Relaxed structures: IrO2

Biaxial strain was applied to IrO2 in the (001) plane. Positive strain is tensile. The atoms and the rest of the lattice relaxed, so that the only stress is the imposed one.

IrO2 (P42/mnm), relaxed in BLYP (VASP):
{"group": "P4_2/mnm", "cell": {"a": 4.606, "c": 3.226}, "sites": [["Ir", "2a", 0, 0, 0], ["O", "4f", 0.1918, 0.8082, 0.5]]}

IrO2 (P42/mnm), -2.4% biaxial strain in the (001) plane, relaxed in BLYP (VASP):
{"group": "P4_2/mnm", "cell": {"a": 4.496, "c": 3.272}, "sites": [["Ir", "2a", 0, 0, 0], ["O", "4f", 0.1894, 0.8106, 0.5]]}

IrO2 (P42/mnm), -2.4% biaxial strain in the (001) plane, relaxed in PBE (CP2K):
{"group": "P4_2/mnm", "cell": {"a": 4.413, "c": 3.221}, "sites": [["Ir", "2a", 0, 0, 0], ["O", "4f", 0.189, 0.811, 0.5]]}

IrO2 (P42/mnm), -1.2% biaxial strain in the (001) plane, relaxed in BLYP (VASP):
{"group": "P4_2/mnm", "cell": {"a": 4.551, "c": 3.249}, "sites": [["Ir", "2a", 0, 0, 0], ["O", "4f", 0.1906, 0.8094, 0.5]]}

IrO2 (P42/mnm), -1.2% biaxial strain in the (001) plane, relaxed in PBE (CP2K):
{"group": "P4_2/mnm", "cell": {"a": 4.467, "c": 3.198}, "sites": [["Ir", "2a", 0, 0, 0], ["O", "4f", 0.1904, 0.8096, 0.5]]}

IrO2 (P42/mnm), +1.2% biaxial strain in the (001) plane, relaxed in BLYP (VASP):
{"group": "P4_2/mnm", "cell": {"a": 4.662, "c": 3.203}, "sites": [["Ir", "2a", 0, 0, 0], ["O", "4f", 0.1929, 0.8071, 0.5]]}

IrO2 (P42/mnm), +1.2% biaxial strain in the (001) plane, relaxed in PBE (CP2K):
{"group": "P4_2/mnm", "cell": {"a": 4.576, "c": 3.151}, "sites": [["Ir", "2a", 0, 0, 0], ["O", "4f", 0.1928, 0.8072, 0.5]]}

IrO2 (P42/mnm), +2.4% biaxial strain in the (001) plane, relaxed in BLYP (VASP):
{"group": "P4_2/mnm", "cell": {"a": 4.717, "c": 3.18}, "sites": [["Ir", "2a", 0, 0, 0], ["O", "4f", 0.1939, 0.8061, 0.5]]}

IrO2 (P42/mnm), +2.4% biaxial strain in the (001) plane, relaxed in PBE (CP2K):
{"group": "P4_2/mnm", "cell": {"a": 4.63, "c": 3.127}, "sites": [["Ir", "2a", 0, 0, 0], ["O", "4f", 0.194, 0.806, 0.5]]}

IrO2 (P42/mnm), +2.4% biaxial strain in the (001) plane, other dimensions held, relaxed in BLYP (VASP):
{"group": "P4_2/mnm", "cell": {"a": 4.717, "c": 3.226}, "sites": [["Ir", "2a", 0, 0, 0], ["O", "4f", 0.1927, 0.8073, 0.5]]}

IrO2 (P42/mnm), +2.4% biaxial strain in the (001) plane, other dimensions held, relaxed in PBE (CP2K):
{"group": "P4_2/mnm", "cell": {"a": 4.63, "c": 3.175}, "sites": [["Ir", "2a", 0, 0, 0], ["O", "4f", 0.1927, 0.8073, 0.5]]}
